Relaxed structures: NaIBr2

In NaIBr2, every Na atom was replaced by Li, K or Rb. Each began in the structure of NaIBr2, and the atoms and the lattice relaxed within its symmetry.

NaIBr2 (P63/mmc), relaxed in r2SCAN (our DFT code):
{"group": "P6_3/mmc", "cell": {"a": 4.553, "c": 16.582}, "sites": [["Br", "4f", "1/3", "2/3", 0.0856], ["I", "2c", "1/3", "2/3", 0.25], ["Na", "2a", 0, 0, 0]]}

NaIBr2 (P63/mmc), relaxed in WC (GPAW):
{"group": "P6_3/mmc", "cell": {"a": 4.65, "c": 16.236}, "sites": [["Br", "4f", "1/3", "2/3", 0.0826], ["I", "2c", "1/3", "2/3", 0.25], ["Na", "2a", 0, 0, 0]]}

NaIBr2 (P63/mmc), relaxed in vdW-DF3-opt1 (Quantum ESPRESSO):
{"group": "P6_3/mmc", "cell": {"a": 4.433, "c": 16.62}, "sites": [["Br", "4f", "1/3", "2/3", 0.0861], ["I", "2c", "1/3", "2/3", 0.25], ["Na", "2a", 0, 0, 0]]}

NaIBr2 (P63/mmc), relaxed in HISS (our DFT code):
{"group": "P6_3/mmc", "cell": {"a": 4.617, "c": 16.396}, "sites": [["Br", "4f", "1/3", "2/3", 0.0859], ["I", "2c", "1/3", "2/3", 0.25], ["Na", "2a", 0, 0, 0]]}

NaIBr2 (P63/mmc), relaxed in LDA (SIESTA):
{"group": "P6_3/mmc", "cell": {"a": 4.363, "c": 16.354}, "sites": [["Br", "4f", "1/3", "2/3", 0.0837], ["I", "2c", "1/3", "2/3", 0.25], ["Na", "2a", 0, 0, 0]]}

LiIBr2 (P63/mmc), relaxed in WC (GPAW):
{"group": "P6_3/mmc", "cell": {"a": 4.189, "c": 16.148}, "sites": [["Br", "4f", "1/3", "2/3", 0.0817], ["I", "2c", "1/3", "2/3", 0.25], ["Li", "2a", 0, 0, 0]]}

LiIBr2 (P63/mmc), relaxed in vdW-DF3-opt1 (Quantum ESPRESSO):
{"group": "P6_3/mmc", "cell": {"a": 4.118, "c": 16.269}, "sites": [["Br", "4f", "1/3", "2/3", 0.0825], ["I", "2c", "1/3", "2/3", 0.25], ["Li", "2a", 0, 0, 0]]}

LiIBr2 (P63/mmc), relaxed in HSE06 (our DFT code):
{"group": "P6_3/mmc", "cell": {"a": 4.264, "c": 16.216}, "sites": [["Br", "4f", "1/3", "2/3", 0.0832], ["I", "2c", "1/3", "2/3", 0.25], ["Li", "2a", 0, 0, 0]]}

LiIBr2 (P63/mmc), relaxed in HISS (our DFT code):
{"group": "P6_3/mmc", "cell": {"a": 4.215, "c": 16.178}, "sites": [["Br", "4f", "1/3", "2/3", 0.0836], ["I", "2c", "1/3", "2/3", 0.25], ["Li", "2a", 0, 0, 0]]}

LiIBr2 (P63/mmc), relaxed in LDA (SIESTA):
{"group": "P6_3/mmc", "cell": {"a": 4.045, "c": 16.142}, "sites": [["Br", "4f", "1/3", "2/3", 0.0813], ["I", "2c", "1/3", "2/3", 0.25], ["Li", "2a", 0, 0, 0]]}

KIBr2 (P63/mmc), relaxed in WC (GPAW):
{"group": "P6_3/mmc", "cell": {"a": 5.333, "c": 15.911}, "sites": [["Br", "4f", "1/3", "2/3", 0.0791], ["I", "2c", "1/3", "2/3", 0.25], ["K", "2a", 0, 0, 0]]}

KIBr2 (P63/mmc), relaxed in vdW-DF3-opt1 (Quantum ESPRESSO):
{"group": "P6_3/mmc", "cell": {"a": 4.992, "c": 16.638}, "sites": [["Br", "4f", "1/3", "2/3", 0.0864], ["I", "2c", "1/3", "2/3", 0.25], ["K", "2a", 0, 0, 0]]}

KIBr2 (P63/mmc), relaxed in HSE06 (our DFT code):
{"group": "P6_3/mmc", "cell": {"a": 5.314, "c": 16.378}, "sites": [["Br", "4f", "1/3", "2/3", 0.0849], ["I", "2c", "1/3", "2/3", 0.25], ["K", "2a", 0, 0, 0]]}

KIBr2 (P63/mmc), relaxed in HISS (our DFT code):
{"group": "P6_3/mmc", "cell": {"a": 5.272, "c": 16.322}, "sites": [["Br", "4f", "1/3", "2/3", 0.0851], ["I", "2c", "1/3", "2/3", 0.25], ["K", "2a", 0, 0, 0]]}

KIBr2 (P63/mmc), relaxed in LDA (SIESTA):
{"group": "P6_3/mmc", "cell": {"a": 5.069, "c": 15.739}, "sites": [["Br", "4f", "1/3", "2/3", 0.0772], ["I", "2c", "1/3", "2/3", 0.25], ["K", "2a", 0, 0, 0]]}

RbIBr2 (P63/mmc), relaxed in PBEsol (our DFT code):
{"group": "P6_3/mmc", "cell": {"a": 5.586, "c": 15.755}, "sites": [["Br", "4f", "1/3", "2/3", 0.0781], ["I", "2c", "1/3", "2/3", 0.25], ["Rb", "2a", 0, 0, 0]]}

RbIBr2 (P63/mmc), relaxed in WC (GPAW):
{"group": "P6_3/mmc", "cell": {"a": 5.628, "c": 15.795}, "sites": [["Br", "4f", "1/3", "2/3", 0.0779], ["I", "2c", "1/3", "2/3", 0.25], ["Rb", "2a", 0, 0, 0]]}

RbIBr2 (P63/mmc), relaxed in vdW-DF3-opt1 (Quantum ESPRESSO):
{"group": "P6_3/mmc", "cell": {"a": 5.395, "c": 16.214}, "sites": [["Br", "4f", "1/3", "2/3", 0.0819], ["I", "2c", "1/3", "2/3", 0.25], ["Rb", "2a", 0, 0, 0]]}

RbIBr2 (P63/mmc), relaxed in HSE06 (our DFT code):
{"group": "P6_3/mmc", "cell": {"a": 5.618, "c": 16.296}, "sites": [["Br", "4f", "1/3", "2/3", 0.084], ["I", "2c", "1/3", "2/3", 0.25], ["Rb", "2a", 0, 0, 0]]}

RbIBr2 (P63/mmc), relaxed in HISS (our DFT code):
{"group": "P6_3/mmc", "cell": {"a": 5.563, "c": 16.246}, "sites": [["Br", "4f", "1/3", "2/3", 0.0844], ["I", "2c", "1/3", "2/3", 0.25], ["Rb", "2a", 0, 0, 0]]}

RbIBr2 (P63/mmc), relaxed in LDA (SIESTA):
{"group": "P6_3/mmc", "cell": {"a": 5.463, "c": 15.121}, "sites": [["Br", "4f", "1/3", "2/3", 0.0701], ["I", "2c", "1/3", "2/3", 0.25], ["Rb", "2a", 0, 0, 0]]}
